Relaxed structures: NbPt3

Biaxial strain was applied to NbPt3 in the (001) plane. Positive strain is tensile. The atoms and the rest of the lattice relaxed, so that the only stress is the imposed one.

NbPt3 (I4/mmm), -1.2% biaxial strain in the (001) plane, relaxed in r2SCAN (VASP):
{"group": "I4/mmm", "cell": {"a": 3.893, "c": 8.181}, "sites": [["Nb", "2a", 0, 0, 0], ["Pt", "2b", 0, 0, 0.5], ["Pt", "4d", 0, 0.5, 0.25]]}

NbPt3 (I4/mmm), -1.2% biaxial strain in the (001) plane, relaxed in PBEsol (Quantum ESPRESSO):
{"group": "I4/mmm", "cell": {"a": 3.865, "c": 8.12}, "sites": [["Nb", "2a", 0, 0, 0], ["Pt", "2b", 0, 0, 0.5], ["Pt", "4d", 0, 0.5, 0.25]]}

NbPt3 (I4/mmm), +1.2% biaxial strain in the (001) plane, relaxed in r2SCAN (VASP):
{"group": "I4/mmm", "cell": {"a": 3.988, "c": 7.956}, "sites": [["Nb", "2a", 0, 0, 0], ["Pt", "2b", 0, 0, 0.5], ["Pt", "4d", 0, 0.5, 0.25]]}

NbPt3 (I4/mmm), +1.2% biaxial strain in the (001) plane, relaxed in PBEsol (Quantum ESPRESSO):
{"group": "I4/mmm", "cell": {"a": 3.959, "c": 7.9}, "sites": [["Nb", "2a", 0, 0, 0], ["Pt", "2b", 0, 0, 0.5], ["Pt", "4d", 0, 0.5, 0.25]]}

NbPt3 (I4/mmm), +2.4% biaxial strain in the (001) plane, relaxed in r2SCAN (VASP):
{"group": "I4/mmm", "cell": {"a": 4.035, "c": 7.853}, "sites": [["Nb", "2a", 0, 0, 0], ["Pt", "2b", 0, 0, 0.5], ["Pt", "4d", 0, 0.5, 0.25]]}

NbPt3 (I4/mmm), +2.4% biaxial strain in the (001) plane, relaxed in PBEsol (Quantum ESPRESSO):
{"group": "I4/mmm", "cell": {"a": 4.006, "c": 7.798}, "sites": [["Nb", "2a", 0, 0, 0], ["Pt", "2b", 0, 0, 0.5], ["Pt", "4d", 0, 0.5, 0.25]]}

NbPt3 (I4/mmm), +2.4% biaxial strain in the (001) plane, other dimensions held, relaxed in r2SCAN (VASP):
{"group": "I4/mmm", "cell": {"a": 4.035, "c": 8.067}, "sites": [["Nb", "2a", 0, 0, 0], ["Pt", "2b", 0, 0, 0.5], ["Pt", "4d", 0, 0.5, 0.25]]}

NbPt3 (I4/mmm), +2.4% biaxial strain in the (001) plane, other dimensions held, relaxed in PBEsol (Quantum ESPRESSO):
{"group": "I4/mmm", "cell": {"a": 4.006, "c": 8.009}, "sites": [["Nb", "2a", 0, 0, 0], ["Pt", "2b", 0, 0, 0.5], ["Pt", "4d", 0, 0.5, 0.25]]}
